Relaxed structures: Au2Ag3Pd3In2

The Pd and Ag atoms of Au2Ag3Pd3In2 were arranged in different patterns on the sites that they share. All patterns used one cell of 10 atoms with 6 of these sites, and the atoms and the lattice relaxed.

Au2Ag3Pd3In2 (Pm), Pm order with 67% unlike pairs, relaxed in PBEsol (VASP):
{"group": "Pm", "cell": {"a": 5.029, "b": 3.021, "c": 11.285, "beta": 97.36}, "sites": [["Ag", "1a", 0.1916, 0, 0.6053], ["Ag", "1a", 0.3987, 0, 0.207], ["Ag", "1a", 0.6074, 0, 0.7887], ["Au", "1a", 0.8029, 0, 0.3992], ["Au", "1b", 0.2937, 0.5, 0.4047], ["In", "1a", 0.002, 0, 0.0008], ["In", "1b", 0.502, 0.5, 0.9978], ["Pd", "1b", 0.1026, 0.5, 0.8066], ["Pd", "1b", 0.7035, 0.5, 0.5953], ["Pd", "1b", 0.8958, 0.5, 0.1946]]}

Au2Ag3Pd3In2 (Pm), Pm order with 58% unlike pairs, relaxed in PBEsol (VASP):
{"group": "Pm", "cell": {"a": 5.074, "b": 2.982, "c": 11.354, "beta": 98.42}, "sites": [["Ag", "1a", 0.5968, 0, 0.8022], ["Ag", "1b", 0.7113, 0.5, 0.61], ["Ag", "1b", 0.9086, 0.5, 0.2136], ["Au", "1a", 0.8001, 0, 0.4096], ["Au", "1b", 0.3067, 0.5, 0.4124], ["In", "1a", 0.0043, 0, 0.0018], ["In", "1b", 0.5027, 0.5, 0.0149], ["Pd", "1a", 0.1997, 0, 0.6085], ["Pd", "1a", 0.3963, 0, 0.207], ["Pd", "1b", 0.1135, 0.5, 0.8095]]}

Au2Ag3Pd3In2 (Pm), Pm order with 42% unlike pairs, relaxed in PBEsol (VASP):
{"group": "Pm", "cell": {"a": 5.21, "b": 2.951, "c": 11.205, "beta": 99.52}, "sites": [["Ag", "1a", 0.205, 0, 0.615], ["Ag", "1a", 0.4043, 0, 0.2124], ["Ag", "1b", 0.7071, 0.5, 0.6109], ["Au", "1a", 0.8105, 0, 0.4074], ["Au", "1b", 0.2983, 0.5, 0.4115], ["In", "1a", 0.002, 0, 0.0062], ["In", "1b", 0.5036, 0.5, 0.002], ["Pd", "1a", 0.608, 0, 0.8105], ["Pd", "1b", 0.103, 0.5, 0.8134], ["Pd", "1b", 0.898, 0.5, 0.2004]]}

Au2Ag3Pd3In2 (Pm), Pm order with 29% unlike pairs, relaxed in PBEsol (VASP):
{"group": "Pm", "cell": {"a": 5.076, "b": 2.998, "c": 11.309, "beta": 98.1}, "sites": [["Ag", "1a", 0.6008, 0, 0.8053], ["Ag", "1b", 0.1072, 0.5, 0.8028], ["Ag", "1b", 0.7041, 0.5, 0.6059], ["Au", "1a", 0.8046, 0, 0.4058], ["Au", "1b", 0.3022, 0.5, 0.4087], ["In", "1a", 0.0053, 0, 0.0162], ["In", "1b", 0.5063, 0.5, 0.0209], ["Pd", "1a", 0.2035, 0, 0.6048], ["Pd", "1a", 0.4005, 0, 0.2107], ["Pd", "1b", 0.9053, 0.5, 0.2086]]}
